Relaxed structures: Sr4Zn

In Sr4Zn, one Zn atom in 8 was replaced by Al or Ga. All runs used one cell of 40 atoms, in which the atoms and the lattice relaxed.

Sr4Zn (Pm-3m), relaxed in BEEF-vdW (VASP):
{"group": "Pm-3m", "cell": {"a": 6.33}, "sites": [["Sr", "1a", 0, 0, 0], ["Sr", "3c", 0, 0.5, 0.5], ["Zn", "1b", 0.5, 0.5, 0.5]]}

Sr4Zn (Pm-3m), relaxed in r2SCAN+SOC (our DFT code):
{"group": "Pm-3m", "cell": {"a": 6.305}, "sites": [["Sr", "1a", 0, 0, 0], ["Sr", "3c", 0, 0.5, 0.5], ["Zn", "1b", 0.5, 0.5, 0.5]]}

Sr4Zn (Pm-3m), relaxed in HSE06 (our DFT code):
{"group": "Pm-3m", "cell": {"a": 6.363}, "sites": [["Sr", "1a", 0, 0, 0], ["Sr", "3c", 0, 0.5, 0.5], ["Zn", "1b", 0.5, 0.5, 0.5]]}

Al substituting for Zn in Sr4Zn (Pm-3m), 1 in 8, relaxed in r2SCAN (our DFT code):
{"group": "Pm-3m", "cell": {"a": 12.647}, "sites": [["Al", "1a", 0, 0, 0], ["Sr", "6e", 0, 0, 0.2523], ["Sr", "6f", 0.2502, 0.5, 0.5], ["Sr", "8g", 0.249, 0.249, 0.249], ["Sr", "12h", 0, 0.25, 0.5], ["Zn", "1b", 0.5, 0.5, 0.5], ["Zn", "3c", 0, 0.5, 0.5], ["Zn", "3d", 0, 0, 0.5]]}

Al substituting for Zn in Sr4Zn (Pm-3m), 1 in 8, relaxed in PBEsol (our DFT code):
{"group": "Pm-3m", "cell": {"a": 12.379}, "sites": [["Al", "1a", 0, 0, 0], ["Sr", "6e", 0, 0, 0.2527], ["Sr", "6f", 0.25, 0.5, 0.5], ["Sr", "8g", 0.2485, 0.2485, 0.2485], ["Sr", "12h", 0, 0.25, 0.5], ["Zn", "1b", 0.5, 0.5, 0.5], ["Zn", "3c", 0, 0.5, 0.5], ["Zn", "3d", 0, 0, 0.5]]}

Al substituting for Zn in Sr4Zn (Pm-3m), 1 in 8, relaxed in BEEF-vdW (VASP):
{"group": "Pm-3m", "cell": {"a": 12.688}, "sites": [["Al", "1a", 0, 0, 0], ["Sr", "6e", 0, 0, 0.2505], ["Sr", "6f", 0.2501, 0.5, 0.5], ["Sr", "8g", 0.249, 0.249, 0.249], ["Sr", "12h", 0, 0.2499, 0.5], ["Zn", "1b", 0.5, 0.5, 0.5], ["Zn", "3c", 0, 0.5, 0.5], ["Zn", "3d", 0, 0, 0.5]]}

Al substituting for Zn in Sr4Zn (Pm-3m), 1 in 8, relaxed in r2SCAN+SOC (our DFT code):
{"group": "Pm-3m", "cell": {"a": 12.646}, "sites": [["Al", "1a", 0, 0, 0], ["Sr", "6e", 0, 0, 0.2523], ["Sr", "6f", 0.2501, 0.5, 0.5], ["Sr", "8g", 0.2492, 0.2492, 0.2492], ["Sr", "12h", 0, 0.2501, 0.5], ["Zn", "1b", 0.5, 0.5, 0.5], ["Zn", "3c", 0, 0.5, 0.5], ["Zn", "3d", 0, 0, 0.5]]}

Al substituting for Zn in Sr4Zn (Pm-3m), 1 in 8, relaxed in HSE06 (our DFT code):
{"group": "Pm-3m", "cell": {"a": 12.751}, "sites": [["Al", "1a", 0, 0, 0], ["Sr", "6e", 0, 0, 0.2507], ["Sr", "6f", 0.2503, 0.5, 0.5], ["Sr", "8g", 0.2494, 0.2494, 0.2494], ["Sr", "12h", 0, 0.2499, 0.5], ["Zn", "1b", 0.5, 0.5, 0.5], ["Zn", "3c", 0, 0.5, 0.5], ["Zn", "3d", 0, 0, 0.5]]}

Ga substituting for Zn in Sr4Zn (Pm-3m), 1 in 8, relaxed in r2SCAN (our DFT code):
{"group": "Pm-3m", "cell": {"a": 12.62}, "sites": [["Ga", "1a", 0, 0, 0], ["Sr", "6e", 0, 0, 0.2484], ["Sr", "6f", 0.2501, 0.5, 0.5], ["Sr", "8g", 0.2497, 0.2497, 0.2497], ["Sr", "12h", 0, 0.2499, 0.5], ["Zn", "1b", 0.5, 0.5, 0.5], ["Zn", "3c", 0, 0.5, 0.5], ["Zn", "3d", 0, 0, 0.5]]}

Ga substituting for Zn in Sr4Zn (Pm-3m), 1 in 8, relaxed in PBEsol (our DFT code):
{"group": "Pm-3m", "cell": {"a": 12.353}, "sites": [["Ga", "1a", 0, 0, 0], ["Sr", "6e", 0, 0, 0.2491], ["Sr", "6f", 0.2501, 0.5, 0.5], ["Sr", "8g", 0.2491, 0.2491, 0.2491], ["Sr", "12h", 0, 0.2499, 0.5], ["Zn", "1b", 0.5, 0.5, 0.5], ["Zn", "3c", 0, 0.5, 0.5], ["Zn", "3d", 0, 0, 0.5]]}

Ga substituting for Zn in Sr4Zn (Pm-3m), 1 in 8, relaxed in BEEF-vdW (VASP):
{"group": "Pm-3m", "cell": {"a": 12.668}, "sites": [["Ga", "1a", 0, 0, 0], ["Sr", "6e", 0, 0, 0.2481], ["Sr", "6f", 0.2501, 0.5, 0.5], ["Sr", "8g", 0.2495, 0.2495, 0.2495], ["Sr", "12h", 0, 0.2499, 0.5], ["Zn", "1b", 0.5, 0.5, 0.5], ["Zn", "3c", 0, 0.5, 0.5], ["Zn", "3d", 0, 0, 0.5]]}

Ga substituting for Zn in Sr4Zn (Pm-3m), 1 in 8, relaxed in r2SCAN+SOC (our DFT code):
{"group": "Pm-3m", "cell": {"a": 12.619}, "sites": [["Ga", "1a", 0, 0, 0], ["Sr", "6e", 0, 0, 0.2484], ["Sr", "6f", 0.2501, 0.5, 0.5], ["Sr", "8g", 0.2498, 0.2498, 0.2498], ["Sr", "12h", 0, 0.2499, 0.5], ["Zn", "1b", 0.5, 0.5, 0.5], ["Zn", "3c", 0, 0.5, 0.5], ["Zn", "3d", 0, 0, 0.5]]}

Ga substituting for Zn in Sr4Zn (Pm-3m), 1 in 8, relaxed in HSE06 (our DFT code):
{"group": "Pm-3m", "cell": {"a": 12.728}, "sites": [["Ga", "1a", 0, 0, 0], ["Sr", "6e", 0, 0, 0.2475], ["Sr", "6f", 0.2503, 0.5, 0.5], ["Sr", "8g", 0.25, 0.25, 0.25], ["Sr", "12h", 0, 0.2499, 0.5], ["Zn", "1b", 0.5, 0.5, 0.5], ["Zn", "3c", 0, 0.5, 0.5], ["Zn", "3d", 0, 0, 0.5]]}
